Relaxed structures: CaIn2

One point defect at a time was put into CaIn2: Ca vacancy; Ca-on-In antisite. The perfect cell has 36 atoms. Its lattice was held, and the atoms relaxed.

A neutral Ca vacancy in CaIn2 (P63/mmc), 36-atom cell, relaxed in PBEsol (Quantum ESPRESSO):
{"group": "P-62m", "cell": {"a": 8.43, "c": 15.249}, "sites": [["Ca", "1a", 0, 0, 0], ["Ca", "2c", "1/3", "2/3", 0], ["Ca", "2d", "1/3", "2/3", 0.5], ["Ca", "2e", 0, 0, 0.2579], ["Ca", "4h", "1/3", "2/3", 0.2522], ["In", "6i", 0, 0.3325, 0.1516], ["In", "6i", 0, 0.3407, 0.3542], ["In", "6i", 0, 0.6664, 0.1013], ["In", "6i", 0, 0.6806, 0.4026]]}

A neutral Ca-on-In antisite in CaIn2 (P63/mmc), 36-atom cell, relaxed in PBEsol (Quantum ESPRESSO):
{"group": "P31m", "cell": {"a": 8.43, "c": 15.249}, "sites": [["Ca", "1a", 0, 0, 0.5004], ["Ca", "3c", 0, 0.3325, 0.1248], ["Ca", "3c", 0, 0.3334, 0.8755], ["Ca", "3c", 0, 0.3345, 0.6259], ["Ca", "3c", 0, 0.3383, 0.3739], ["In", "1a", 0, 0, 0.0245], ["In", "1a", 0, 0, 0.2289], ["In", "1a", 0, 0, 0.7184], ["In", "2b", "1/3", "2/3", 0.0247], ["In", "2b", "1/3", "2/3", 0.2269], ["In", "2b", "1/3", "2/3", 0.5234], ["In", "2b", "1/3", "2/3", 0.7268], ["In", "3c", 0, 0.6549, 0.4808], ["In", "3c", 0, 0.6665, 0.9767], ["In", "3c", 0, 0.6678, 0.2766], ["In", "3c", 0, 0.6699, 0.7738]]}
